Computed properties of IrPtNiAl3 (P4mm)

The starting structure is that of NiAl (Pm-3m), with 1/3 of the Ni replaced by Ir and 1/3 of the Ni replaced by Pt in one ordered arrangement.

The geometry is from PBEsol (GPAW, 650 eV cutoff) under symmetry constraints. Values from the machine-learned potential MACE-MPA-0 and PBE (VASP) follow a separate relaxation.

Computing times, on virtual CPUs of a shared server
Method | k-points | One run
PBEsol (GPAW) | 12×12×4 | 80 s on 4 CPUs
PBE (VASP) | 12×12×4 | not given
MS2 (VASP) | 12×12×4 | not given
MACE-MPA-0 | n/a | under 1 s on 1 CPU
One run is the wall time to compute the 6-atom cell from scratch, at fixed geometry with those k-points, plus any analysis of its bands, orbitals and charges, which differs between methods.

The density of states is a broadened average over interpolated bands, and can be 20% or more from the value at the Fermi level itself. The properties listed below are for a state with no moment on Ni. A review of the runs doubts the density of states, as the average over energy may be far from the value at the Fermi level itself, and can even change the other way.

The crystal is tetragonal (P4mm). Its primitive cell in extended XYZ format, in Å:
6
Lattice="2.9354 0 0 0 -2.9354 0 0 0 -9.196" pbc="T T T"
Al 1.468 -1.468 -7.835
Al 1.468 -1.468 -4.532
Al 1.468 -1.468 -1.426
Ni 0 0 -0.035
Ir 0 0 -2.993
Pt 0 0 -6.169

At 0 K, MACE-MPA-0 finds no imaginary vibration in a supercell of 24 atoms.

Property | PBEsol | MACE-MPA-0 | PBE
Formation energy (eV/atom) | −0.829 | −0.843 | −0.841
Volume per atom (Å³) | 13.21 | 13.40 | 13.54
Bulk modulus (GPa) | n/a | 207 | n/a
Density of states at E_F (states/eV per atom) | 0.31 | n/a | 0.32

It has no band gap in PBEsol.